Crystal record: InGaAl6B4As12 (P1)

This crystal was modelled from GaAl3B2As6 (Cm; itself made from AlAs by substitution) by replacing 50% of the Ga by In in an ordered pattern.

How was it computed?
The geometry is from PBE (VASP, 520 eV cutoff). Single-point runs followed with the hybrid HSE06@PBE (GPAW).

Computing times, on virtual CPUs of a shared server
Method | k-points | One run
PBE (VASP) | 3×3×2 | not given
r2SCAN (GPAW) | 3×3×2 | 16 min on 8 CPUs
HSE06@PBE (GPAW) | 2×2×1 | 1.9 min on 4 CPUs
One run is the wall time to compute the 24-atom cell from scratch, at fixed geometry with those k-points, plus any analysis of its bands, orbitals and charges, which differs between methods.

Where are the atoms?
The crystal is triclinic (P1). Its primitive cell in extended XYZ format, in Å:
24
Lattice="-6.4629 -1.9233 0.0334 0.0015 -7.698 0.0009 1.7117 -1.926 9.9137" pbc="T T T"
B -2.968 -5.778 1.59
B -3.003 -1.92 1.57
B -1.792 -9.64 8.427
B -1.835 -5.757 8.425
Al 1.098 -3.839 6.672
Al 1.097 -7.71 6.727
Al -2.403 -3.843 4.957
Al -2.376 -7.702 4.956
Al -5.872 -3.837 3.224
Al -5.857 -7.715 3.279
In -0.033 -3.849 0.024
Ga -4.74 -3.848 9.936
As -3.873 -9.693 8.644
As -3.91 -5.701 8.618
As -4.831 -3.829 5.385
As -4.79 -7.718 5.432
As -1.852 -5.767 3.451
As -1.877 -1.928 3.426
As -5.052 -9.609 2.02
As -4.974 -5.791 2.141
As -2.613 -3.845 0.459
As -2.495 -7.701 0.434
As -1.287 -3.851 7.326
As -1.307 -7.697 7.347

What does the calculation predict?
Property | PBE | HSE06@PBE
Band gap (eV) | 0.46 | 1.20
Formation energy (eV/atom) | −0.122 | n/a
Volume per atom (Å³) | 20.57 | n/a

In PBE the gap is direct in this ordered cell; the valence edge is mainly As p; the conduction edge is mainly B s and As s.

What is known of its stability?
At 0 K, the machine-learned potential MACE-MPA-0 finds no imaginary vibration in a supercell of 48 atoms.